Relaxed structures: Sc2N

Films of Sc2N with (001) faces were cut to different thicknesses. Each has the bulk's composition, and bare surfaces. The in-plane lattice was held at the bulk's, and all atoms relaxed.

Sc2N (I41/amd), relaxed in r2SCAN (VASP):
{"group": "I4_1/amd", "origin": 2, "cell": {"a": 4.465, "c": 9.678}, "sites": [["N", "4b", 0, 0.25, 0.375], ["Sc", "8e", 0, 0.25, 0.1434]]}

Sc2N (I41/amd), relaxed in PBEsol (VASP):
{"group": "I4_1/amd", "origin": 2, "cell": {"a": 4.445, "c": 9.464}, "sites": [["N", "4b", 0, 0.25, 0.375], ["Sc", "8e", 0, 0.25, 0.1419]]}

The (001) surface of Sc2N (I41/amd), 4.7 Å film, relaxed in r2SCAN (VASP):
6
Lattice="4.465 0 0 0 4.465 0 0 0 15.686" pbc="T T F"
Sc 2.232 2.232 6.565
N 0 2.232 6.725
Sc 0 0 6.845
Sc 0 2.232 8.841
N 0 0 8.961
Sc 2.232 0 9.121

The (001) surface of Sc2N (I41/amd), 4.7 Å film, relaxed in PBEsol (VASP):
6
Lattice="4.4446 0 0 0 4.4446 0 0 0 15.686" pbc="T T F"
Sc 2.222 2.222 6.593
N 0 2.222 6.738
Sc 0 0 6.851
Sc 0 2.222 8.835
N 0 0 8.948
Sc 2.222 0 9.093

The (001) surface of Sc2N (I41/amd), 7.1 Å film, relaxed in r2SCAN (VASP):
9
Lattice="4.465 0 0 0 4.465 0 0 0 18.0521" pbc="T T F"
Sc 2.232 2.232 6.5
N 0 2.232 6.675
Sc 0 0 6.833
Sc 0 2.232 8.873
N 0 0 9.026
Sc 2.232 0 9.179
Sc 0 0 11.219
N 2.232 0 11.378
Sc 2.232 2.232 11.552

The (001) surface of Sc2N (I41/amd), 7.1 Å film, relaxed in PBEsol (VASP):
9
Lattice="4.4446 0 0 0 4.4446 0 0 0 18.0521" pbc="T T F"
Sc 2.222 2.222 6.574
N 0 2.222 6.698
Sc 0 0 6.868
Sc 0 2.222 8.889
N 0 0 9.026
Sc 2.222 0 9.163
Sc 0 0 11.184
N 2.222 0 11.354
Sc 2.222 2.222 11.479

The (001) surface of Sc2N (I41/amd), 9.5 Å film, relaxed in r2SCAN (VASP):
12
Lattice="4.465 0 0 0 4.465 0 0 0 20.4182" pbc="T T F"
Sc 2.232 2.232 6.498
N 0 2.232 6.651
Sc 0 0 6.813
Sc 0 2.232 8.833
N 0 0 9.006
Sc 2.232 0 9.162
Sc 0 0 11.257
N 2.232 0 11.412
Sc 2.232 2.232 11.586
Sc 2.232 0 13.606
N 2.232 2.232 13.767
Sc 0 2.232 13.92

The (001) surface of Sc2N (I41/amd), 9.5 Å film, relaxed in PBEsol (VASP):
12
Lattice="4.4446 0 0 0 4.4446 0 0 0 20.4182" pbc="T T F"
Sc 2.222 2.222 6.594
N 0 2.222 6.705
Sc 0 0 6.868
Sc 0 2.222 8.872
N 0 0 9.026
Sc 2.222 0 9.171
Sc 0 0 11.247
N 2.222 0 11.393
Sc 2.222 2.222 11.546
Sc 2.222 0 13.551
N 2.222 2.222 13.713
Sc 0 2.222 13.824

The (001) surface of Sc2N (I41/amd), 11.8 Å film, relaxed in r2SCAN (VASP):
15
Lattice="4.465 0 0 0 4.465 0 0 0 22.7844" pbc="T T F"
Sc 2.232 2.232 6.469
N 0 2.232 6.627
Sc 0 0 6.792
Sc 0 2.232 8.813
N 0 0 8.971
Sc 2.232 0 9.138
Sc 0 0 11.215
N 2.232 0 11.392
Sc 2.232 2.232 11.57
Sc 2.232 0 13.646
N 2.232 2.232 13.813
Sc 0 2.232 13.971
Sc 2.232 2.232 15.992
N 0 2.232 16.157
Sc 0 0 16.316

The (001) surface of Sc2N (I41/amd), 11.8 Å film, relaxed in PBEsol (VASP):
15
Lattice="4.4446 0 0 0 4.4446 0 0 0 22.7844" pbc="T T F"
Sc 2.222 2.222 6.584
N 0 2.222 6.712
Sc 0 0 6.869
Sc 0 2.222 8.876
N 0 0 9.017
Sc 2.222 0 9.174
Sc 0 0 11.231
N 2.222 0 11.392
Sc 2.222 2.222 11.553
Sc 2.222 0 13.611
N 2.222 2.222 13.768
Sc 0 2.222 13.908
Sc 2.222 2.222 15.915
N 0 2.222 16.073
Sc 0 0 16.201
